KAgTe (P-62m)

This crystal was built from KNaTe (P-62m) by replacing Na by Ag.

Method
The geometry is from r2SCAN (our DFT code, 500 eV cutoff) under symmetry constraints. Values from PBEsol (our DFT code), the machine-learned potential SevenNet-l3i5 and BEEF-vdW (VASP) follow a separate relaxation.

Computing times, on virtual CPUs of a shared Intel Xeon server
Method | k-points | One run
r2SCAN (our DFT code) | 5×5×7 | 3.9 min on 2 CPUs
PBEsol (our DFT code) | 5×5×7 | 2.1 min on 1 CPU
BEEF-vdW (VASP) | 5×5×7 | not given
HSE06 (our DFT code) | 5×5×7 | 3.5 min on 16 CPUs
SevenNet-l3i5 | n/a | 1 s on 1 CPU
One run is the wall time to compute the 9-atom cell from scratch, at fixed geometry with those k-points, plus any analysis of its bands, orbitals and charges, which differs between methods.

A machine-learned potential finds that this structure, once disturbed, distorts and gains at least 81 meV per atom. BEEF-vdW is a GGA with nonlocal correlation for dispersion forces, fitted with surface chemistry in mind. The density of states is a broadened average over interpolated bands, and can be 20% or more from the value at the Fermi level itself.

Structure
Hexagonal, P-62m (No. 189), with a = 7.531 Å, c = 5.195 Å
Ag 3g (0, 0.7679, 1/2)
K 3f (0, 0.4503, 0)
Te 1a (0, 0, 0), 2d (1/3, 2/3, 1/2)

Properties
Method | Formation energy (eV/atom) | Volume per atom (Å³) | Bulk modulus (GPa) | Density of states within 0.4 eV of E_F (states/eV per atom)
r2SCAN | −0.689 | 28.35 | n/a | 0.16
PBEsol | −0.542 | 26.90 | n/a | 0.16
SevenNet-l3i5 | −0.594 | 28.86 | 30 | n/a
BEEF-vdW | −0.596 | 30.47 | n/a | 0.21

It has no band gap in r2SCAN, and the states at the Fermi level are mainly Te p. r2SCAN+D4 in our DFT code has no result, as its electronic state failed the program's own checks.

Stability
At 0 K, SevenNet-l3i5 finds it unstable, with imaginary vibration at the zone centre (down to 54i cm⁻¹).